Crystal record: WIr2Al (Fm-3m)

WIr2Al was derived from WRu2Al (Fm-3m; itself made from NbRu2Al by substitution) by replacing Ru by Ir.

Method
GPAW relaxed the cell in PBEsol, with GPAW's PBE PAW data sets, plane waves to 650 eV, Gaussian smearing of 0.1 eV. A copy was also relaxed with the machine-learned potential MACE-MPA-0 and PBE (VASP).

Computing times, on virtual CPUs of a shared server
Method | k-points | One run
PBEsol (GPAW) | 11×11×11 | 95 s on 2 CPUs
PBE (VASP) | 11×11×11 | not given
r2SCAN (GPAW) | 11×11×11 | 2 min on 2 CPUs
MACE-MPA-0 | n/a | under 1 s on 1 CPU
One run is the wall time to compute the 4-atom cell from scratch, at fixed geometry with those k-points, plus any analysis of its bands, orbitals and charges, which differs between methods.

A machine-learned potential finds that this structure, once disturbed, distorts and gains at least 268 meV per atom. The density of states is a broadened average over interpolated bands, and can be 20% or more from the value at the Fermi level itself. The Fermi velocity is from interpolated bands, which at times puts it 10 to 20% too low.

Properties
Method | Formation energy (eV/atom) | Volume per atom (Å³) | Density of states at E_F (states/eV per atom) | Mean Fermi velocity (10⁵ m/s)
PBEsol | −0.100 | 14.67 | 1.36 | 2.7
MACE-MPA-0 | −0.162 | 14.82 | n/a | n/a
PBE | −0.136 | 15.02 | 1.41 | 2.6

It has no band gap in PBEsol, and the states at the Fermi level are mainly Ir d and W d.

Stability
At 0 K, MACE-MPA-0 finds it unstable against strain.

Structure
The crystal is cubic, Fm-3m (No. 225), with a = 6.169 Å. Its sites are Al 4a (0, 0, 0); Ir 8c (1/4, 1/4, 1/4); W 4b (0, 0, 1/2).